Relaxed structures: Sn5S8Se2

Sheets with different numbers of layers were taken from layered Sn5S8Se2, stacked as in the bulk. Each sheet stands free in vacuum, and its atoms and in-plane lattice relaxed.

Sn5S8Se2 (C2/m), relaxed in rVV10:
{"group": "C2/m", "cell": {"a": 13.485, "b": 3.782, "c": 14.351, "beta": 94.69}, "sites": [["S", "4i", 0.0328, 0, 0.1793], ["S", "4i", 0.1327, 0.5, 0.9813], ["S", "4i", 0.1668, 0, 0.4135], ["S", "4i", 0.2336, 0, 0.7857], ["Se", "4i", 0.0788, 0.5, 0.6228], ["Sn", "2c", 0, 0, 0.5], ["Sn", "4i", 0.0999, 0.5, 0.2967], ["Sn", "4i", 0.1987, 0, 0.0978]]}

Sn5S8Se2 (C2/m), relaxed in r2SCAN+D3(BJ)-ATM:
{"group": "C2/m", "cell": {"a": 13.739, "b": 3.697, "c": 14.156, "beta": 92.34}, "sites": [["S", "4i", 0.0372, 0, 0.1813], ["S", "4i", 0.1376, 0.5, 0.9837], ["S", "4i", 0.1614, 0, 0.4108], ["S", "4i", 0.2387, 0, 0.7874], ["Se", "4i", 0.0736, 0.5, 0.6197], ["Sn", "2c", 0, 0, 0.5], ["Sn", "4i", 0.0991, 0.5, 0.2965], ["Sn", "4i", 0.1991, 0, 0.0982]]}

A sheet of Sn5S8Se2 (C2/m), 1 layer, relaxed in r2SCAN+D3(BJ):
15
Lattice="16.0678 -0.0001 0 -0.4244 3.6686 0 0 0 16.31" pbc="T T F"
Se 10.551 1.221 6.519
S 13.582 3.43 6.65
S 4.218 0.488 6.73
S 0.866 1.959 6.688
S 7.135 2.684 6.754
Sn 0.013 0.002 8.135
Sn 12.724 1.472 8.1
Sn 6.298 0.729 8.21
Sn 2.94 2.199 8.175
Sn 9.299 2.935 8.155
S 2.087 0.241 9.622
S 14.804 1.713 9.58
S 11.462 3.185 9.556
S 5.015 2.439 9.66
Se 8.471 0.98 9.791

A sheet of Sn5S8Se2 (C2/m), 1 layer, relaxed in rVV10:
15
Lattice="16.3704 -0.0007 0 -0.4325 3.739 0 0 0 16.31" pbc="T T F"
Se 10.75 1.244 6.48
S 13.84 3.496 6.622
S 4.296 0.497 6.701
S 0.883 1.997 6.659
S 7.268 2.735 6.723
Sn 0.015 0.002 8.135
Sn 12.966 1.5 8.103
Sn 6.414 0.742 8.207
Sn 2.995 2.241 8.175
Sn 9.474 2.99 8.155
S 15.083 1.745 9.609
S 11.679 3.246 9.587
S 2.126 0.246 9.651
S 5.107 2.485 9.688
Se 8.629 0.998 9.83

A sheet of Sn5S8Se2 (C2/m), 1 layer, relaxed in r2SCAN+D3(BJ)-ATM:
15
Lattice="16.0703 -0.0001 0 -0.4245 3.6693 0 0 0 16.31" pbc="T T F"
Se 10.553 1.221 6.52
S 4.218 0.488 6.73
S 0.866 1.959 6.689
S 13.584 3.431 6.652
S 7.136 2.685 6.754
Sn 0.013 0.002 8.136
Sn 12.726 1.472 8.102
Sn 6.299 0.729 8.208
Sn 2.941 2.199 8.174
Sn 9.3 2.935 8.155
S 2.088 0.242 9.621
S 14.806 1.713 9.58
S 11.464 3.185 9.556
S 5.016 2.439 9.658
Se 8.471 0.98 9.79

A sheet of Sn5S8Se2 (C2/m), 2 layers, relaxed in r2SCAN+D3(BJ):
30
Lattice="16.0738 -0.0001 0 -0.4246 3.67 0 0 0 22.2095" pbc="T T F"
Se 10.561 1.222 6.451
S 0.857 1.959 6.638
S 13.58 3.43 6.61
S 4.203 0.486 6.665
S 7.126 2.684 6.668
Sn 0.011 0.001 8.085
Sn 6.293 0.728 8.128
Sn 12.717 1.471 8.057
Sn 2.938 2.199 8.119
Sn 9.288 2.934 8.072
S 14.807 1.713 9.53
S 11.443 3.183 9.5
S 2.088 0.242 9.567
S 5.019 2.44 9.586
Se 8.463 0.979 9.703
Se 13.52 3.424 12.506
S 4.246 0.491 12.642
S 0.89 1.963 12.623
S 10.54 1.219 12.709
S 7.176 2.69 12.679
Sn 0.041 0.005 14.081
Sn 6.323 0.731 14.125
Sn 12.695 1.469 14.137
Sn 2.972 2.203 14.09
Sn 9.266 2.931 14.153
S 2.131 0.246 15.544
S 14.857 1.719 15.542
S 8.404 0.972 15.6
S 5.052 2.444 15.572
Se 11.422 3.181 15.759

A sheet of Sn5S8Se2 (C2/m), 2 layers, relaxed in rVV10:
30
Lattice="16.4089 -0.0009 0 -0.4336 3.748 0 0 0 22.2095" pbc="T T F"
Se 10.783 1.247 6.467
S 13.861 3.503 6.639
S 4.289 0.496 6.688
S 0.875 2 6.66
S 7.271 2.74 6.689
Sn 0.013 0.001 8.132
Sn 12.982 1.502 8.116
Sn 9.477 2.995 8.124
Sn 6.419 0.743 8.177
Sn 2.998 2.246 8.17
S 2.13 0.246 9.647
S 15.12 1.749 9.611
S 11.679 3.25 9.587
S 5.119 2.491 9.666
Se 8.636 0.999 9.795
Se 13.806 3.496 12.415
S 0.914 2.005 12.543
S 4.336 0.502 12.563
S 10.763 1.245 12.622
S 7.322 2.746 12.598
Sn 0.047 0.005 14.033
Sn 3.034 2.25 14.039
Sn 6.453 0.747 14.077
Sn 12.965 1.5 14.086
Sn 9.459 2.993 14.094
S 2.177 0.252 15.521
S 15.171 1.755 15.521
S 5.157 2.496 15.55
S 8.58 0.993 15.571
Se 11.659 3.248 15.742

A sheet of Sn5S8Se2 (C2/m), 2 layers, relaxed in r2SCAN+D3(BJ)-ATM:
30
Lattice="16.0803 -0.0001 0 -0.4247 3.6716 0 0 0 22.2095" pbc="T T F"
Se 10.567 1.222 6.422
S 4.209 0.487 6.637
S 0.861 1.96 6.609
S 7.133 2.685 6.641
S 13.589 3.432 6.58
Sn 12.726 1.472 8.026
Sn 9.295 2.936 8.045
Sn 0.014 0.002 8.056
Sn 6.299 0.729 8.101
Sn 2.942 2.201 8.09
S 2.091 0.242 9.538
S 14.815 1.714 9.501
S 11.452 3.185 9.47
S 5.024 2.441 9.558
Se 8.47 0.98 9.676
Se 13.522 3.425 12.533
S 4.245 0.491 12.671
S 10.54 1.219 12.74
S 0.888 1.963 12.652
S 7.177 2.691 12.709
Sn 0.038 0.004 14.109
Sn 2.97 2.204 14.119
Sn 6.323 0.731 14.153
Sn 12.697 1.469 14.165
Sn 9.266 2.932 14.184
S 2.128 0.246 15.572
S 8.403 0.972 15.63
S 14.86 1.719 15.568
S 5.051 2.445 15.6
Se 11.425 3.182 15.787
